Trigonal Ni3Sb from first principles

Ni3Sb was derived from Ni3Fe (Pmmn) by relaxing it anew from a structure of space group R-3m, then replacing Fe by Ru, then replacing Ru by Sb.

Method
The geometry is from PBE (420 eV cutoff) under symmetry constraints. Single-point runs followed with r2SCAN+rVV10. Values from the machine-learned potential PET-OMat-S follow a separate relaxation.

Computing times, on virtual CPUs of a shared Intel Xeon (Granite Rapids) server
Method | k-points | One run
PBE | 18×18×18 | 1.8 min on 6 CPUs
r2SCAN+rVV10 | 18×18×18 | 93 s on 8 CPUs
PET-OMat-S | n/a | under 1 s on 1 CPU
One run is the wall time to compute the 4-atom cell from scratch, at fixed geometry with those k-points, plus any analysis of its bands, orbitals and charges, which differs between methods.

The cell's proportions changed by 37% as it relaxed. A machine-learned potential finds that this structure, once disturbed, distorts and gains at least 482 meV per atom. The density of states is a broadened average over interpolated bands, and can be 20% or more from the value at the Fermi level itself. The Fermi velocity is from interpolated bands, which at times puts it 10 to 20% too low. Bulk Ni3Sb was computed with parallel spins. At its relaxed geometry under PBE, the lower of two antiparallel starts ends within 15 meV per magnetic atom, so the true order is left open.

Structure
The crystal is trigonal (R-3m). Its primitive cell in POSCAR format:
Ni3Sb
1.0
3.0802 0 0
-1.5401 -2.6675 0
0 1.7784 -7.1714
Sb Ni
1 3
Direct
0 0 0
0.7552 0.5104 0.2655
0.5 0 0.5
0.2448 0.4896 0.7345

Stability
At 0 K, PET-OMat-S finds almost no stiffness against one strain. In PBE it is unstable against its elements.

Properties
Property | Method and value
Formation energy (eV/atom) | PBE gives 0.383, PET-OMat-S gives 0.384
Spin moment per atom (μB) | PBE gives 0.20, r2SCAN+rVV10 gives 0.28
Volume per atom (Å³) | PBE gives 14.73, PET-OMat-S gives 14.54
Density of states at E_F (states/eV per atom) | PBE gives 1.44, r2SCAN+rVV10 gives 0.86
Mean Fermi velocity (10⁵ m/s) | PBE gives 1.9, r2SCAN+rVV10 gives 2.8

It has no band gap in PBE, and the states at the Fermi level are mainly Ni d.